Crystal record: NaCu3Se2 (R-3m)

NaCu3Se2 was modelled from NaCu3Te2 (R3m) by replacing Te by Se.

How was it computed?
Structure relaxed by r2SCAN in the program VASP. Also run on that structure: the hybrid HSE06 (VASP). Relaxed separately: PBEsol (VASP) and the machine-learned potential PET-OMat-S.

Computing times, on virtual CPUs of a shared Intel Xeon server
Method | k-points | One run
r2SCAN (VASP) | 11×11×11 | not given
r2SCAN (GPAW) | 11×11×11 | 14 min on 8 CPUs
PBEsol (VASP) | 11×11×11 | not given
r2SCAN+D4 (VASP) | 11×11×11 | not given
TASK (VASP) | 11×11×11 | not given
HSE06 (VASP) | 10×10×10 | not given
PET-OMat-S | n/a | under 1 s on 1 CPU
One run is the wall time to compute the 6-atom cell from scratch, at fixed geometry with those k-points, plus any analysis of its bands, orbitals and charges, which differs between methods. HSE06 (VASP) takes its exact exchange from every second k-point along each axis.

A machine-learned potential finds that this structure, once disturbed, distorts and gains at least 72 meV per atom. The density of states is a broadened average over interpolated bands, and can be 20% or more from the value at the Fermi level itself.

Where are the atoms?
The crystal is trigonal (R-3m). Its primitive cell in extended XYZ format, in Å:
6
Lattice="-2.0329 3.5211 0 2.0329 3.5211 0 -2.0329 -1.1737 -7.4614" pbc="T T T"
Na -2.033 3.521 -0.028
Cu -2.033 3.521 -2.965
Cu -2.033 1.174 -3.759
Cu 0 2.347 -4.552
Se -2.033 3.521 -5.53
Se 0 2.347 -1.987

What is known of its stability?
At 0 K, PET-OMat-S finds it unstable against strain.

What does the calculation predict?
Band gap (eV): r2SCAN gives 0.13, HSE06 gives 0.84, PBEsol gives 0.00
Formation energy (eV/atom): r2SCAN gives −0.385, PBEsol gives −0.296, PET-OMat-S gives −0.282
Volume per atom (Å³): r2SCAN gives 17.80, PBEsol gives 17.61, PET-OMat-S gives 18.33
Density of states at E_F (states/eV per atom): PBEsol gives 0.21